Relaxed structures: MgSiO3

In MgSiO3, one O atom in 24 (4-fold site) was replaced by H, C or Br. All runs used one cell of 40 atoms, in which the atoms and the lattice relaxed.

H substituting for O (4-fold site) in MgSiO3 (Pnma), 1 in 24, spin-polarized, relaxed in HSE06:
40
Lattice="-4.9428 0 -4.7705 4.9257 0 -4.7529 0 -6.952 0" pbc="T T T"
O 0.183 -1.738 -9.015
O -1.014 -6.587 -8.074
O -1.014 -3.841 -8.074
Mg 0.282 -5.214 -7.265
Si -2.477 -6.939 -7.142
Si -2.477 -3.489 -7.142
Si 2.445 -3.406 -7.129
Mg -0.321 -1.738 -7.069
Si 2.445 -0.07 -7.129
H 2.352 -5.214 -6.73
O -2.652 -5.214 -6.646
O 0.964 -3.058 -6.181
O 0.964 -0.418 -6.181
O -1.49 -3.118 -5.693
O 3.476 -3.053 -5.673
O -1.49 -0.358 -5.693
O 3.476 -0.423 -5.673
O -0.113 -5.214 -5.288
Mg -2.761 -1.738 -4.877
Si -0.008 -3.465 -4.761
Mg 2.165 -1.738 -4.788
Si -0.008 -0.011 -4.761
Mg -2.175 -5.214 -4.671
Mg 2.708 -5.214 -4.736
Si 4.916 -3.468 -4.747
Si 4.916 -0.008 -4.747
O 0.146 -1.738 -4.238
O -3.498 -6.56 -3.825
O 1.479 -6.585 -3.828
O -3.498 -3.868 -3.825
O 1.479 -3.843 -3.828
O -0.996 -6.573 -3.337
O -0.996 -3.855 -3.337
O -2.304 -1.738 -2.896
O 2.627 -1.738 -2.845
Mg 0.274 -5.214 -2.46
Mg -0.259 -1.738 -2.282
O 0.996 -3.114 -1.44
O 0.996 -0.362 -1.44
O -0.229 -5.214 -0.509

H substituting for O (4-fold site) in MgSiO3 (Pnma), 1 in 24, spin-polarized, relaxed in PBEsol:
40
Lattice="-4.9676 0 -4.7957 4.95 0 -4.7776 0 -6.9761 0" pbc="T T T"
O 0.187 -1.744 -9.058
O -1.016 -6.607 -8.11
O -1.016 -3.857 -8.11
Mg 0.284 -5.232 -7.303
Si -2.49 -6.963 -7.179
Si -2.49 -3.501 -7.179
Si 2.458 -3.421 -7.167
Si 2.458 -0.067 -7.167
Mg -0.324 -1.744 -7.105
H 2.368 -5.232 -6.773
O -2.669 -5.232 -6.679
O 0.965 -3.07 -6.216
O 0.965 -0.418 -6.216
O -1.502 -3.128 -5.718
O 3.489 -3.065 -5.696
O -1.502 -0.36 -5.718
O 3.489 -0.423 -5.696
O -0.114 -5.232 -5.319
Mg -2.777 -1.744 -4.899
Mg 2.723 -5.232 -4.758
Si -0.009 -3.478 -4.787
Si 4.94 -3.48 -4.772
Mg 2.174 -1.744 -4.811
Si -0.009 -0.01 -4.787
Si 4.94 -0.008 -4.772
Mg -2.185 -5.232 -4.699
O 0.148 -1.744 -4.261
O -3.514 -6.579 -3.85
O 1.49 -6.607 -3.852
O -3.514 -3.885 -3.85
O 1.49 -3.858 -3.852
O -0.997 -6.593 -3.351
O -0.997 -3.871 -3.351
O -2.312 -1.744 -2.912
O 2.642 -1.744 -2.861
Mg 0.278 -5.232 -2.47
Mg -0.262 -1.744 -2.298
O 0.997 -3.123 -1.452
O 0.997 -0.365 -1.452
O -0.234 -5.232 -0.514

H substituting for O (4-fold site) in MgSiO3 (Pnma), 1 in 24, spin-polarized, relaxed in r2SCAN:
40
Lattice="-4.954 0 -4.7766 4.9366 0 -4.7586 0 -6.9635 0" pbc="T T T"
O 0.183 -1.741 -9.02
O -1.014 -6.595 -8.08
O -1.014 -3.851 -8.08
Mg 0.292 -5.223 -7.275
Si -2.482 -6.95 -7.151
Si -2.482 -3.496 -7.151
Si 2.45 -3.411 -7.139
Mg -0.327 -1.741 -7.072
Si 2.45 -0.071 -7.139
O -2.66 -5.223 -6.651
H 2.354 -5.223 -6.738
O 0.964 -3.062 -6.191
O 0.964 -0.42 -6.191
O -1.495 -3.12 -5.697
O 3.481 -3.057 -5.676
O -1.495 -0.362 -5.697
O 3.481 -0.424 -5.676
O -0.116 -5.223 -5.298
Mg -2.774 -1.741 -4.884
Si -0.009 -3.471 -4.767
Si 4.926 -3.474 -4.753
Mg 2.166 -1.741 -4.794
Si -0.009 -0.01 -4.767
Si 4.926 -0.008 -4.753
Mg -2.176 -5.223 -4.677
Mg 2.716 -5.223 -4.745
O 0.147 -1.741 -4.244
O -3.503 -6.569 -3.834
O 1.484 -6.594 -3.835
O -3.503 -3.876 -3.834
O 1.484 -3.852 -3.835
O -0.996 -6.583 -3.338
O -0.996 -3.863 -3.338
O -2.308 -1.741 -2.901
O 2.635 -1.741 -2.852
Mg 0.28 -5.223 -2.464
Mg -0.263 -1.741 -2.286
O 0.997 -3.116 -1.444
O 0.997 -0.366 -1.444
O -0.23 -5.223 -0.514

C substituting for O (4-fold site) in MgSiO3 (Pnma), 1 in 24, spin-polarized, relaxed in HSE06:
40
Lattice="-4.9381 0 -4.7827 4.9319 0 -4.7763 0 -6.9726 0" pbc="T T T"
O 0.177 -1.743 -9.054
O -1.017 -6.607 -8.117
O -1.017 -3.852 -8.117
Mg 0.206 -5.229 -7.274
Si 2.456 -3.425 -7.156
Si 2.456 -0.061 -7.156
Mg -0.299 -1.743 -7.092
O -2.645 -5.229 -6.685
C 2.384 -5.229 -6.728
O 0.982 -3.075 -6.216
O 0.982 -0.412 -6.216
O -1.478 -3.117 -5.732
O 3.49 -3.055 -5.718
O -1.478 -0.369 -5.732
O 3.49 -0.431 -5.718
O -0.153 -5.229 -5.288
Mg -2.746 -1.743 -4.865
Si 0.002 -3.476 -4.786
Mg 2.182 -1.743 -4.828
Si 0.002 -0.01 -4.786
Mg -2.195 -5.229 -4.691
Mg 2.782 -5.229 -4.55
O 0.16 -1.743 -4.284
O -3.484 -6.619 -3.856
O -3.484 -3.84 -3.856
O 1.474 -6.613 -3.836
O 1.474 -3.846 -3.836
O -0.983 -6.63 -3.359
O -0.983 -3.829 -3.359
O -2.307 -1.743 -2.895
O 2.629 -1.743 -2.87
Mg 0.252 -5.229 -2.469
Si 2.454 -3.476 -2.377
Si 2.454 -0.01 -2.377
Mg -0.268 -1.743 -2.32
O 0.998 -3.112 -1.451
O 0.998 -0.374 -1.451
O -0.19 -5.229 -0.493
Si -0.002 -3.465 -0.01
Si -0.002 -0.021 -0.01

C substituting for O (4-fold site) in MgSiO3 (Pnma), 1 in 24, spin-polarized, relaxed in PBEsol:
40
Lattice="-4.9582 0 -4.8054 4.9533 0 -4.8004 0 -6.9966 0" pbc="T T T"
O 0.181 -1.749 -9.096
O -1.017 -6.628 -8.152
O -1.017 -3.867 -8.152
Mg 0.214 -5.247 -7.305
Si 2.468 -3.442 -7.19
Si 2.468 -0.056 -7.19
Mg -0.302 -1.749 -7.129
C 2.398 -5.247 -6.77
O -2.659 -5.247 -6.713
O 0.984 -3.085 -6.251
O 0.984 -0.414 -6.251
O -1.486 -3.127 -5.755
O -1.486 -0.372 -5.755
O 3.501 -3.065 -5.741
O 3.501 -0.434 -5.741
O -0.156 -5.247 -5.313
Mg -2.757 -1.749 -4.886
Si 0.004 -3.489 -4.811
Mg 2.191 -1.749 -4.849
Si 0.004 -0.01 -4.811
Mg -2.204 -5.247 -4.712
Mg 2.789 -5.247 -4.591
O 0.164 -1.749 -4.304
O -3.494 -6.644 -3.881
O 1.484 -6.635 -3.859
O -3.494 -3.851 -3.881
O 1.484 -3.86 -3.859
O -0.982 -6.654 -3.37
O -0.982 -3.841 -3.37
O -2.313 -1.749 -2.908
O 2.642 -1.749 -2.885
Mg 0.251 -5.247 -2.477
Si 2.465 -3.491 -2.389
Si 2.465 -0.008 -2.389
Mg -0.269 -1.749 -2.335
O 0.998 -3.122 -1.462
O 0.998 -0.377 -1.462
O -0.192 -5.247 -0.495
Si -0.004 -3.477 -0.009
Si -0.004 -0.021 -0.009

C substituting for O (4-fold site) in MgSiO3 (Pnma), 1 in 24, spin-polarized, relaxed in r2SCAN:
40
Lattice="-4.9491 0 -4.7896 4.9427 0 -4.783 0 -6.9822 0" pbc="T T T"
O 0.178 -1.746 -9.063
O -1.017 -6.614 -8.126
O -1.017 -3.859 -8.126
Mg 0.215 -5.237 -7.286
Si 2.461 -3.433 -7.165
Si 2.461 -0.058 -7.165
Mg -0.305 -1.746 -7.102
O -2.653 -5.237 -6.691
C 2.387 -5.237 -6.736
O 0.982 -3.077 -6.227
O 0.982 -0.415 -6.227
O -1.483 -3.119 -5.737
O 3.496 -3.058 -5.723
O -1.483 -0.372 -5.737
O 3.496 -0.433 -5.723
O -0.155 -5.237 -5.299
Mg -2.756 -1.746 -4.871
Si 0.002 -3.481 -4.793
Mg 2.182 -1.746 -4.835
Si 0.002 -0.01 -4.793
Mg -2.195 -5.237 -4.697
Mg 2.79 -5.237 -4.562
O 0.162 -1.746 -4.287
O -3.49 -6.628 -3.866
O -3.49 -3.846 -3.866
O 1.479 -6.62 -3.844
O 1.479 -3.853 -3.844
O -0.983 -6.638 -3.361
O -0.983 -3.835 -3.361
O -2.31 -1.746 -2.9
O 2.636 -1.746 -2.878
Mg 0.257 -5.237 -2.473
Si 2.46 -3.482 -2.38
Si 2.46 -0.01 -2.38
Mg -0.274 -1.746 -2.324
O 0.998 -3.114 -1.456
O 0.998 -0.377 -1.456
O -0.191 -5.237 -0.496
Si -0.003 -3.47 -0.009
Si -0.003 -0.021 -0.009

Br substituting for O (4-fold site) in MgSiO3 (Pnma), 1 in 24, spin-polarized, relaxed in HSE06:
40
Lattice="-4.9682 0 -4.8201 4.9345 0 -4.7853 0 -7.3125 0" pbc="T T T"
O 0.208 -1.828 -9.06
O -1.045 -6.957 -8.159
O -1.045 -4.012 -8.159
Mg -0.051 -5.484 -7.216
Mg -0.341 -1.828 -7.106
O -2.65 -5.484 -6.799
Br 2.349 -5.484 -6.595
O 0.945 -3.136 -6.231
O 0.945 -0.52 -6.231
O -1.499 -3.247 -5.797
O -1.499 -0.41 -5.797
O 3.571 -3.117 -5.729
O 3.571 -0.54 -5.729
O -0.246 -5.484 -5.253
Mg -2.791 -1.828 -5.013
Mg 2.205 -1.828 -4.865
Mg -2.287 -5.484 -4.77
Si -0.017 -3.584 -4.797
Si -0.017 -0.073 -4.797
Mg 2.809 -5.484 -4.256
O 0.15 -1.828 -4.273
O -3.486 -7.022 -3.923
O -3.486 -3.946 -3.923
O 1.47 -6.972 -3.844
O 1.47 -3.997 -3.844
O -0.99 -7.032 -3.402
O -0.99 -3.937 -3.402
O -2.298 -1.828 -3.016
O 2.636 -1.828 -2.891
Mg 0.197 -5.484 -2.504
Si -2.518 -3.4 -2.529
Si -2.518 -0.256 -2.529
Si 2.444 -3.587 -2.398
Si 2.444 -0.069 -2.398
Mg -0.225 -1.828 -2.279
O 1.033 -3.239 -1.46
O 1.033 -0.418 -1.46
O -0.107 -5.484 -0.444
Si 0.009 -3.596 -0.01
Si 0.009 -0.06 -0.01

Br substituting for O (4-fold site) in MgSiO3 (Pnma), 1 in 24, spin-polarized, relaxed in PBEsol (doubtful):
40
Lattice="-4.9922 0 -4.838 4.9887 0 -4.8345 0 -7.3349 0" pbc="T T T"
O 0.21 -1.834 -9.145
O -1.023 -6.985 -8.228
O -1.023 -4.017 -8.228
Mg 0.007 -5.501 -7.302
Mg -0.29 -1.834 -7.172
O -2.65 -5.501 -6.839
Br 2.335 -5.501 -6.483
O 1.031 -3.154 -6.318
O 1.031 -0.514 -6.318
O 3.57 -3.133 -5.853
O 3.57 -0.534 -5.853
O -1.476 -3.228 -5.827
O -1.476 -0.44 -5.827
O -0.25 -5.501 -5.315
Mg -2.809 -1.834 -5.032
Mg 2.213 -1.834 -4.931
Mg -2.283 -5.501 -4.806
Si -0.012 -3.611 -4.83
Si -0.012 -0.056 -4.83
O 0.176 -1.834 -4.313
Mg 2.817 -5.501 -4.171
O -3.489 -6.989 -3.904
O 1.467 -6.992 -3.864
O -3.489 -4.013 -3.904
O 1.467 -4.01 -3.864
O -1.013 -6.998 -3.394
O -1.013 -4.005 -3.394
O -2.28 -1.834 -3.081
O 2.668 -1.834 -2.937
Mg 0.248 -5.501 -2.523
Si -2.491 -3.421 -2.526
Si -2.491 -0.246 -2.526
Si 2.471 -3.57 -2.409
Si 2.471 -0.098 -2.409
Mg -0.215 -1.834 -2.313
O 1.041 -3.229 -1.457
O 1.041 -0.439 -1.457
O -0.118 -5.501 -0.478
Si 0.002 -3.625 -0.022
Si 0.002 -0.042 -0.022

Br substituting for O (4-fold site) in MgSiO3 (Pnma), 1 in 24, spin-polarized, relaxed in r2SCAN:
40
Lattice="-4.9823 0 -4.828 4.9459 0 -4.7904 0 -7.3303 0" pbc="T T T"
O 0.209 -1.833 -9.066
O -1.047 -6.973 -8.165
O -1.047 -4.023 -8.165
Mg -0.035 -5.498 -7.237
Mg -0.349 -1.833 -7.117
O -2.667 -5.498 -6.806
Br 2.354 -5.498 -6.589
O 0.946 -3.139 -6.244
O 0.946 -0.526 -6.244
O -1.507 -3.251 -5.802
O -1.507 -0.414 -5.802
O 3.578 -3.12 -5.733
O 3.578 -0.545 -5.733
O -0.25 -5.498 -5.271
Mg -2.802 -1.833 -5.021
Mg 2.206 -1.833 -4.874
Mg -2.285 -5.498 -4.779
Si -0.017 -3.591 -4.805
Si -0.017 -0.074 -4.805
Mg 2.819 -5.498 -4.252
O 0.151 -1.833 -4.276
O -3.496 -7.031 -3.928
O 1.474 -6.988 -3.853
O -3.496 -3.964 -3.928
O 1.474 -4.008 -3.853
O -0.994 -7.044 -3.406
O -0.994 -3.951 -3.406
O -2.302 -1.833 -3.024
O 2.644 -1.833 -2.899
Mg 0.2 -5.498 -2.507
Si -2.526 -3.409 -2.536
Si -2.526 -0.256 -2.536
Si 2.449 -3.594 -2.4
Si 2.449 -0.071 -2.4
Mg -0.232 -1.833 -2.281
O 1.034 -3.243 -1.463
O 1.034 -0.422 -1.463
O -0.115 -5.498 -0.446
Si 0.006 -3.604 -0.01
Si 0.006 -0.061 -0.01
